Relaxed structures: HfMoCN

One point defect at a time was put into HfMoCN: N vacancy; C-on-N antisite; Hf-on-Mo antisite. The perfect cell has 36 atoms. Its lattice was held, and the atoms relaxed.

A neutral N vacancy in HfMoCN (P3m1), 36-atom cell, relaxed in PBEsol (Quantum ESPRESSO):
{"group": "R3m", "cell": {"a": 8.908, "c": 17.194}, "sites": [["C", "3a", 0, 0, 0.2139], ["C", "3a", 0, 0, 0.5484], ["C", "3a", 0, 0, 0.8819], ["C", "18c", 0.0015, 0.3346, 0.5492], ["Hf", "9b", 0.2212, 0.4423, 0.6385], ["Hf", "9b", 0.2216, 0.1108, 0.3057], ["Hf", "9b", 0.222, 0.111, 0.6395], ["Mo", "9b", 0.221, 0.442, 0.8074], ["Mo", "9b", 0.2215, 0.4429, 0.1392], ["Mo", "9b", 0.2216, 0.1108, 0.8059], ["N", "3a", 0, 0, 0.3948], ["N", "3a", 0, 0, 0.7275], ["N", "18c", 0.0024, 0.3344, 0.7281]]}

A neutral C-on-N antisite in HfMoCN (P3m1), 36-atom cell, relaxed in PBEsol (Quantum ESPRESSO):
{"group": "R3m", "cell": {"a": 8.908, "c": 17.194}, "sites": [["C", "3a", 0, 0, 0.0628], ["C", "3a", 0, 0, 0.2159], ["C", "3a", 0, 0, 0.5489], ["C", "3a", 0, 0, 0.8818], ["C", "18c", 0.0008, 0.3339, 0.2157], ["Hf", "9b", 0.2221, 0.4441, 0.3058], ["Hf", "9b", 0.2221, 0.1111, 0.9726], ["Hf", "9b", 0.2221, 0.1111, 0.3058], ["Mo", "9b", 0.2219, 0.1109, 0.4728], ["Mo", "9b", 0.2219, 0.4438, 0.8061], ["Mo", "9b", 0.2221, 0.4442, 0.4729], ["N", "3a", 0, 0, 0.3944], ["N", "3a", 0, 0, 0.7276], ["N", "18c", 0.0011, 0.3337, 0.3944]]}

A neutral Hf-on-Mo antisite in HfMoCN (P3m1), 36-atom cell, relaxed in PBEsol (Quantum ESPRESSO):
{"group": "R3m", "cell": {"a": 8.908, "c": 17.194}, "sites": [["C", "9b", 0.1021, 0.5511, 0.108], ["C", "9b", 0.111, 0.222, 0.1041], ["C", "9b", 0.111, 0.2221, 0.7711], ["Hf", "3a", 0, 0, 0.1933], ["Hf", "3a", 0, 0, 0.361], ["Hf", "3a", 0, 0, 0.5291], ["Hf", "3a", 0, 0, 0.8614], ["Hf", "18c", 0.0002, 0.3341, 0.8614], ["Mo", "3a", 0, 0, 0.0282], ["Mo", "3a", 0, 0, 0.695], ["Mo", "18c", 0.0009, 0.3362, 0.3621], ["N", "9b", 0.1053, 0.5527, 0.9476], ["N", "9b", 0.1106, 0.2211, 0.9497], ["N", "9b", 0.1108, 0.5554, 0.2833]]}
